Relaxed structures: Hg2PBr

Biaxial strain was applied to Hg2PBr in the (0001) plane. Positive strain is tensile. Indices refer to the conventional cell of the ordered crystal (R3m). The atoms and the rest of the lattice relaxed, so that the only stress is the imposed one.

Hg2PBr (R3m), -1.5% biaxial strain in the (0001) plane, relaxed in PBE+D3(BJ) (Quantum ESPRESSO):
{"group": "R3m", "cell": {"a": 4.264, "c": 22.193}, "sites": [["Br", "3a", 0, 0, 0.1194], ["Hg", "3a", 0, 0, 0.5224], ["Hg", "3a", 0, 0, 0.9759], ["P", "3a", 0, 0, 0.6323]]}

Hg2PBr (R3m), +1.5% biaxial strain in the (0001) plane, relaxed in PBE+D3(BJ) (Quantum ESPRESSO):
{"group": "R3m", "cell": {"a": 4.394, "c": 21.806}, "sites": [["Br", "3a", 0, 0, 0.1207], ["Hg", "3a", 0, 0, 0.5215], ["Hg", "3a", 0, 0, 0.9744], ["P", "3a", 0, 0, 0.6334]]}

Hg2PBr (R3m), +3% biaxial strain in the (0001) plane, relaxed in PBE+D3(BJ) (Quantum ESPRESSO):
{"group": "R3m", "cell": {"a": 4.459, "c": 21.619}, "sites": [["Br", "3a", 0, 0, 0.1212], ["Hg", "3a", 0, 0, 0.5211], ["Hg", "3a", 0, 0, 0.9739], ["P", "3a", 0, 0, 0.6338]]}

Hg2PBr (R3m), +3% biaxial strain in the (0001) plane, other dimensions held, relaxed in PBE+D3(BJ) (Quantum ESPRESSO):
{"group": "R3m", "cell": {"a": 4.459, "c": 21.996}, "sites": [["Br", "3a", 0, 0, 0.122], ["Hg", "3a", 0, 0, 0.5217], ["Hg", "3a", 0, 0, 0.9735], ["P", "3a", 0, 0, 0.6328]]}
